Relaxed structures: Mg2PdBi

In Mg2PdBi, one Mg atom in 16 was replaced by Li, Zn or Ag. All runs used one cell of 32 atoms, in which the atoms and the lattice relaxed.

Mg2PdBi (P4/mmm), relaxed in r2SCAN:
{"group": "P4/mmm", "cell": {"a": 3.299, "c": 7.745}, "sites": [["Bi", "1d", 0.5, 0.5, 0.5], ["Mg", "2g", 0, 0, 0.1905], ["Pd", "1c", 0.5, 0.5, 0]]}

Mg2PdBi (P4/mmm), relaxed in PBEsol:
{"group": "P4/mmm", "cell": {"a": 3.274, "c": 7.74}, "sites": [["Bi", "1d", 0.5, 0.5, 0.5], ["Mg", "2g", 0, 0, 0.1913], ["Pd", "1c", 0.5, 0.5, 0]]}

Mg2PdBi (P4/mmm), relaxed in HISS:
{"group": "P4/mmm", "cell": {"a": 3.304, "c": 7.735}, "sites": [["Bi", "1d", 0.5, 0.5, 0.5], ["Mg", "2g", 0, 0, 0.1917], ["Pd", "1c", 0.5, 0.5, 0]]}

Mg2PdBi (P4/mmm), relaxed in HSE06:
{"group": "P4/mmm", "cell": {"a": 3.302, "c": 7.751}, "sites": [["Bi", "1d", 0.5, 0.5, 0.5], ["Mg", "2g", 0, 0, 0.1912], ["Pd", "1c", 0.5, 0.5, 0]]}

Li substituting for Mg in Mg2PdBi (P4/mmm), 1 in 16, relaxed in r2SCAN:
{"group": "I4mm", "cell": {"a": 9.345, "c": 15.294}, "sites": [["Bi", "8d", 0, 0.2491, 0.2494], ["Bi", "8d", 0, 0.2493, 0.7522], ["Li", "2a", 0, 0, 0.8987], ["Mg", "2a", 0, 0, 0.0867], ["Mg", "2a", 0, 0, 0.4036], ["Mg", "2a", 0, 0, 0.5966], ["Mg", "4b", 0, 0.5, 0.0969], ["Mg", "4b", 0, 0.5, 0.4038], ["Mg", "8c", 0.248, 0.248, 0.9045], ["Mg", "8c", 0.2498, 0.2498, 0.5964], ["Pd", "8d", 0, 0.2493, 0.4996], ["Pd", "8d", 0, 0.2546, 0.0011]]}

Li substituting for Mg in Mg2PdBi (P4/mmm), 1 in 16, relaxed in PBEsol:
{"group": "I4mm", "cell": {"a": 9.268, "c": 15.309}, "sites": [["Bi", "8d", 0, 0.2491, 0.7524], ["Bi", "8d", 0, 0.2493, 0.2494], ["Li", "2a", 0, 0, 0.8991], ["Mg", "2a", 0, 0, 0.0881], ["Mg", "2a", 0, 0, 0.4031], ["Mg", "2a", 0, 0, 0.5967], ["Mg", "4b", 0, 0.5, 0.0971], ["Mg", "4b", 0, 0.5, 0.4035], ["Mg", "8c", 0.2477, 0.2477, 0.9041], ["Mg", "8c", 0.2496, 0.2496, 0.5967], ["Pd", "8d", 0, 0.2494, 0.4995], ["Pd", "8d", 0, 0.254, 0.001]]}

Li substituting for Mg in Mg2PdBi (P4/mmm), 1 in 16, relaxed in HISS:
{"group": "I4mm", "cell": {"a": 9.371, "c": 15.237}, "sites": [["Bi", "8d", 0, 0.249, 0.2496], ["Bi", "8d", 0, 0.2492, 0.7521], ["Li", "2a", 0, 0, 0.8962], ["Mg", "2a", 0, 0, 0.0863], ["Mg", "2a", 0, 0, 0.4031], ["Mg", "2a", 0, 0, 0.5971], ["Mg", "4b", 0, 0.5, 0.0977], ["Mg", "4b", 0, 0.5, 0.4033], ["Mg", "8c", 0.2476, 0.2476, 0.904], ["Mg", "8c", 0.2498, 0.2498, 0.5971], ["Pd", "8d", 0, 0.2493, 0.4995], ["Pd", "8d", 0, 0.2554, 0.0014]]}

Li substituting for Mg in Mg2PdBi (P4/mmm), 1 in 16, relaxed in HSE06:
{"group": "I4mm", "cell": {"a": 9.357, "c": 15.3}, "sites": [["Bi", "8d", 0, 0.2491, 0.2495], ["Bi", "8d", 0, 0.2492, 0.7523], ["Li", "2a", 0, 0, 0.8971], ["Mg", "2a", 0, 0, 0.0866], ["Mg", "2a", 0, 0, 0.4031], ["Mg", "2a", 0, 0, 0.5968], ["Mg", "4b", 0, 0.5, 0.0975], ["Mg", "4b", 0, 0.5, 0.4034], ["Mg", "8c", 0.2476, 0.2476, 0.9041], ["Mg", "8c", 0.2497, 0.2497, 0.5968], ["Pd", "8d", 0, 0.2493, 0.4995], ["Pd", "8d", 0, 0.2552, 0.0014]]}

Zn substituting for Mg in Mg2PdBi (P4/mmm), 1 in 16, relaxed in r2SCAN:
{"group": "I4mm", "cell": {"a": 9.304, "c": 15.499}, "sites": [["Bi", "8d", 0, 0.2485, 0.7487], ["Bi", "8d", 0, 0.2512, 0.2504], ["Mg", "2a", 0, 0, 0.101], ["Mg", "2a", 0, 0, 0.4029], ["Mg", "2a", 0, 0, 0.5936], ["Mg", "4b", 0, 0.5, 0.0954], ["Mg", "4b", 0, 0.5, 0.4041], ["Mg", "8c", 0.2457, 0.2457, 0.9031], ["Mg", "8c", 0.2484, 0.2484, 0.5946], ["Pd", "8d", 0, 0.249, 0.0006], ["Pd", "8d", 0, 0.2503, 0.4975], ["Zn", "2a", 0, 0, 0.9242]]}

Zn substituting for Mg in Mg2PdBi (P4/mmm), 1 in 16, relaxed in PBEsol:
{"group": "I4mm", "cell": {"a": 9.228, "c": 15.5}, "sites": [["Bi", "8d", 0, 0.2481, 0.7504], ["Bi", "8d", 0, 0.251, 0.2498], ["Mg", "2a", 0, 0, 0.0989], ["Mg", "2a", 0, 0, 0.4026], ["Mg", "2a", 0, 0, 0.5942], ["Mg", "4b", 0, 0.5, 0.0956], ["Mg", "4b", 0, 0.5, 0.4037], ["Mg", "8c", 0.2462, 0.2462, 0.903], ["Mg", "8c", 0.2487, 0.2487, 0.5951], ["Pd", "8d", 0, 0.249, 0.0001], ["Pd", "8d", 0, 0.2502, 0.4979], ["Zn", "2a", 0, 0, 0.9203]]}

Zn substituting for Mg in Mg2PdBi (P4/mmm), 1 in 16, relaxed in HISS:
{"group": "I4mm", "cell": {"a": 9.321, "c": 15.459}, "sites": [["Bi", "8d", 0, 0.2483, 0.7496], ["Bi", "8d", 0, 0.2512, 0.25], ["Mg", "2a", 0, 0, 0.0998], ["Mg", "2a", 0, 0, 0.4024], ["Mg", "2a", 0, 0, 0.5942], ["Mg", "4b", 0, 0.5, 0.0961], ["Mg", "4b", 0, 0.5, 0.4034], ["Mg", "8c", 0.2456, 0.2456, 0.9028], ["Mg", "8c", 0.2483, 0.2483, 0.5954], ["Pd", "8d", 0, 0.2494, 0.0007], ["Pd", "8d", 0, 0.2502, 0.4977], ["Zn", "2a", 0, 0, 0.9204]]}

Zn substituting for Mg in Mg2PdBi (P4/mmm), 1 in 16, relaxed in HSE06:
{"group": "I4mm", "cell": {"a": 9.319, "c": 15.484}, "sites": [["Bi", "8d", 0, 0.2484, 0.7498], ["Bi", "8d", 0, 0.2511, 0.2498], ["Mg", "2a", 0, 0, 0.0992], ["Mg", "2a", 0, 0, 0.4027], ["Mg", "2a", 0, 0, 0.5942], ["Mg", "4b", 0, 0.5, 0.0958], ["Mg", "4b", 0, 0.5, 0.4036], ["Mg", "8c", 0.2462, 0.2462, 0.903], ["Mg", "8c", 0.2485, 0.2485, 0.5953], ["Pd", "8d", 0, 0.2495, 0.0005], ["Pd", "8d", 0, 0.2502, 0.4979], ["Zn", "2a", 0, 0, 0.9196]]}

Ag substituting for Mg in Mg2PdBi (P4/mmm), 1 in 16, relaxed in r2SCAN:
{"group": "I4mm", "cell": {"a": 9.34, "c": 15.367}, "sites": [["Ag", "2a", 0, 0, 0.903], ["Bi", "8d", 0, 0.2491, 0.7506], ["Bi", "8d", 0, 0.2495, 0.2491], ["Mg", "2a", 0, 0, 0.0883], ["Mg", "2a", 0, 0, 0.4026], ["Mg", "2a", 0, 0, 0.5948], ["Mg", "4b", 0, 0.5, 0.0974], ["Mg", "4b", 0, 0.5, 0.4036], ["Mg", "8c", 0.2448, 0.2448, 0.9046], ["Mg", "8c", 0.2477, 0.2477, 0.5965], ["Pd", "8d", 0, 0.2494, 0.4978], ["Pd", "8d", 0, 0.2582, 0.0038]]}

Ag substituting for Mg in Mg2PdBi (P4/mmm), 1 in 16, relaxed in PBEsol:
{"group": "I4mm", "cell": {"a": 9.265, "c": 15.361}, "sites": [["Ag", "2a", 0, 0, 0.901], ["Bi", "8d", 0, 0.2486, 0.7516], ["Bi", "8d", 0, 0.2496, 0.2491], ["Mg", "2a", 0, 0, 0.0881], ["Mg", "2a", 0, 0, 0.4022], ["Mg", "2a", 0, 0, 0.5952], ["Mg", "4b", 0, 0.5, 0.0976], ["Mg", "4b", 0, 0.5, 0.4032], ["Mg", "8c", 0.2445, 0.2445, 0.9044], ["Mg", "8c", 0.2477, 0.2477, 0.5968], ["Pd", "8d", 0, 0.2496, 0.4978], ["Pd", "8d", 0, 0.2573, 0.0033]]}

Ag substituting for Mg in Mg2PdBi (P4/mmm), 1 in 16, relaxed in HISS:
{"group": "I4mm", "cell": {"a": 9.372, "c": 15.291}, "sites": [["Ag", "2a", 0, 0, 0.9001], ["Bi", "8d", 0, 0.2491, 0.751], ["Bi", "8d", 0, 0.2493, 0.2485], ["Mg", "2a", 0, 0, 0.0869], ["Mg", "2a", 0, 0, 0.4016], ["Mg", "2a", 0, 0, 0.5955], ["Mg", "4b", 0, 0.5, 0.0981], ["Mg", "4b", 0, 0.5, 0.403], ["Mg", "8c", 0.244, 0.244, 0.9044], ["Mg", "8c", 0.2471, 0.2471, 0.5974], ["Pd", "8d", 0, 0.249, 0.4974], ["Pd", "8d", 0, 0.2594, 0.0047]]}

Ag substituting for Mg in Mg2PdBi (P4/mmm), 1 in 16, relaxed in HSE06:
{"group": "I4mm", "cell": {"a": 9.359, "c": 15.354}, "sites": [["Ag", "2a", 0, 0, 0.9004], ["Bi", "8d", 0, 0.2491, 0.7509], ["Bi", "8d", 0, 0.2494, 0.2488], ["Mg", "2a", 0, 0, 0.0871], ["Mg", "2a", 0, 0, 0.4019], ["Mg", "2a", 0, 0, 0.5952], ["Mg", "4b", 0, 0.5, 0.0979], ["Mg", "4b", 0, 0.5, 0.4032], ["Mg", "8c", 0.2441, 0.2441, 0.9045], ["Mg", "8c", 0.2473, 0.2473, 0.5971], ["Pd", "8d", 0, 0.2491, 0.4975], ["Pd", "8d", 0, 0.2592, 0.0045]]}
